Relaxed structures: SnSi7C8

Shear strain was applied to SnSi7C8 between [0001] and [1-100]. The strain is the decrease of the right angle between them, in hundredths of a radian. Indices refer to the conventional cell of the ordered crystal (P3m1). Only the atoms relaxed in the strained cells.

SnSi7C8 (P3m1), +1.5% shear strain between [0001] and [1-100], relaxed in PBE (VASP):
{"group": "Cm", "cell": {"a": 5.466, "b": 3.156, "c": 20.749, "beta": 90.86}, "sites": [["C", "2a", 0.0005, 0, 0.2487], ["C", "2a", 0.002, 0, 0.492], ["C", "2a", 0.1666, 0.5, 0.1267], ["C", "2a", 0.1698, 0.5, 0.6122], ["C", "2a", 0.3321, 0, 0.8835], ["C", "2a", 0.3348, 0, 0.37], ["C", "2a", 0.4983, 0.5, 0.7647], ["C", "2a", 0.4992, 0.5, 0.0055], ["Si", "2a", 0.0007, 0, 0.3402], ["Si", "2a", 0.0025, 0, 0.5836], ["Si", "2a", 0.1665, 0.5, 0.2185], ["Si", "2a", 0.332, 0, 0.9752], ["Si", "2a", 0.3347, 0, 0.4618], ["Si", "2a", 0.498, 0.5, 0.8538], ["Si", "2a", 0.4992, 0.5, 0.0969], ["Sn", "2a", 0.1632, 0.5, 0.7189]]}

SnSi7C8 (P3m1), +3% shear strain between [0001] and [1-100], relaxed in PBE (VASP):
{"group": "Cm", "cell": {"a": 5.466, "b": 3.156, "c": 20.75, "beta": 91.72}, "sites": [["C", "2a", 0.0011, 0, 0.2487], ["C", "2a", 0.0041, 0, 0.492], ["C", "2a", 0.1664, 0.5, 0.1267], ["C", "2a", 0.1728, 0.5, 0.6122], ["C", "2a", 0.3309, 0, 0.8835], ["C", "2a", 0.3366, 0, 0.37], ["C", "2a", 0.4963, 0.5, 0.7646], ["C", "2a", 0.4985, 0.5, 0.0055], ["Si", "2a", 0.0016, 0, 0.3402], ["Si", "2a", 0.0048, 0, 0.5836], ["Si", "2a", 0.1664, 0.5, 0.2185], ["Si", "2a", 0.3307, 0, 0.9752], ["Si", "2a", 0.3363, 0, 0.4618], ["Si", "2a", 0.4959, 0.5, 0.8538], ["Si", "2a", 0.4983, 0.5, 0.0969], ["Sn", "2a", 0.1593, 0.5, 0.7189]]}

SnSi7C8 (P3m1), +4.5% shear strain between [0001] and [1-100], relaxed in PBE (VASP):
{"group": "Cm", "cell": {"a": 5.467, "b": 3.156, "c": 20.753, "beta": 92.58}, "sites": [["C", "2a", 0.0016, 0, 0.2487], ["C", "2a", 0.0062, 0, 0.492], ["C", "2a", 0.1661, 0.5, 0.1267], ["C", "2a", 0.1754, 0.5, 0.6123], ["C", "2a", 0.33, 0, 0.8835], ["C", "2a", 0.3385, 0, 0.37], ["C", "2a", 0.4942, 0.5, 0.7646], ["C", "2a", 0.4979, 0.5, 0.0055], ["Si", "2a", 0.0026, 0, 0.3402], ["Si", "2a", 0.007, 0, 0.5836], ["Si", "2a", 0.1662, 0.5, 0.2185], ["Si", "2a", 0.3296, 0, 0.9752], ["Si", "2a", 0.338, 0, 0.4618], ["Si", "2a", 0.4941, 0.5, 0.8537], ["Si", "2a", 0.4974, 0.5, 0.0969], ["Sn", "2a", 0.1553, 0.5, 0.7188]]}
